Relaxed structures: RbK2ReO4

Hydrostatic pressure was applied to RbK2ReO4. The atoms and the lattice relaxed at each pressure.

RbK2ReO4 (I-4), relaxed in r2SCAN (our DFT code):
{"group": "I-4", "cell": {"a": 6.284, "c": 7.837}, "sites": [["K", "2b", 0, 0, 0.5], ["K", "2d", 0, 0.5, 0.75], ["O", "8g", 0.1888, 0.7102, 0.3005], ["Rb", "2a", 0, 0, 0], ["Re", "2c", 0, 0.5, 0.25]]}

RbK2ReO4 (I-4), relaxed in WC (GPAW):
{"group": "I-4", "cell": {"a": 6.24, "c": 7.937}, "sites": [["K", "2b", 0, 0, 0.5], ["K", "2d", 0, 0.5, 0.75], ["O", "8g", 0.1888, 0.711, 0.3032], ["Rb", "2a", 0, 0, 0], ["Re", "2c", 0, 0.5, 0.25]]}

RbK2ReO4 (I-4), at 5 GPa, relaxed in r2SCAN (our DFT code):
{"group": "I-4", "cell": {"a": 6.203, "c": 7.108}, "sites": [["K", "2b", 0, 0, 0.5], ["K", "2d", 0, 0.5, 0.75], ["O", "8g", 0.1949, 0.7125, 0.2931], ["Rb", "2a", 0, 0, 0], ["Re", "2c", 0, 0.5, 0.25]]}

RbK2ReO4 (I-4), at 5 GPa, relaxed in PBEsol (our DFT code):
{"group": "I-4", "cell": {"a": 6.169, "c": 7.071}, "sites": [["K", "2b", 0, 0, 0.5], ["K", "2d", 0, 0.5, 0.75], ["O", "8g", 0.1959, 0.7136, 0.2938], ["Rb", "2a", 0, 0, 0], ["Re", "2c", 0, 0.5, 0.25]]}

RbK2ReO4 (I-4), at 10 GPa, relaxed in r2SCAN (our DFT code):
{"group": "I-4", "cell": {"a": 6.136, "c": 6.724}, "sites": [["K", "2b", 0, 0, 0.5], ["K", "2d", 0, 0.5, 0.75], ["O", "8g", 0.1993, 0.7139, 0.2866], ["Rb", "2a", 0, 0, 0], ["Re", "2c", 0, 0.5, 0.25]]}

RbK2ReO4 (I-4), at 10 GPa, relaxed in PBEsol (our DFT code):
{"group": "I-4", "cell": {"a": 6.103, "c": 6.67}, "sites": [["K", "2b", 0, 0, 0.5], ["K", "2d", 0, 0.5, 0.75], ["O", "8g", 0.2004, 0.715, 0.2869], ["Rb", "2a", 0, 0, 0], ["Re", "2c", 0, 0.5, 0.25]]}

RbK2ReO4 (I-4), at 15 GPa, relaxed in r2SCAN (our DFT code):
{"group": "I-4", "cell": {"a": 6.08, "c": 6.47}, "sites": [["K", "2b", 0, 0, 0.5], ["K", "2d", 0, 0.5, 0.75], ["O", "8g", 0.2026, 0.7148, 0.2809], ["Rb", "2a", 0, 0, 0], ["Re", "2c", 0, 0.5, 0.25]]}

RbK2ReO4 (I-4), at 15 GPa, relaxed in PBEsol (our DFT code):
{"group": "I-4", "cell": {"a": 6.046, "c": 6.412}, "sites": [["K", "2b", 0, 0, 0.5], ["K", "2d", 0, 0.5, 0.75], ["O", "8g", 0.2038, 0.716, 0.2811], ["Rb", "2a", 0, 0, 0], ["Re", "2c", 0, 0.5, 0.25]]}

RbK2ReO4 (I-4), at 15 GPa, relaxed in WC (GPAW):
{"group": "I-4", "cell": {"a": 6.044, "c": 6.425}, "sites": [["K", "2b", 0, 0, 0.5], ["K", "2d", 0, 0.5, 0.75], ["O", "8g", 0.2031, 0.7162, 0.2827], ["Rb", "2a", 0, 0, 0], ["Re", "2c", 0, 0.5, 0.25]]}
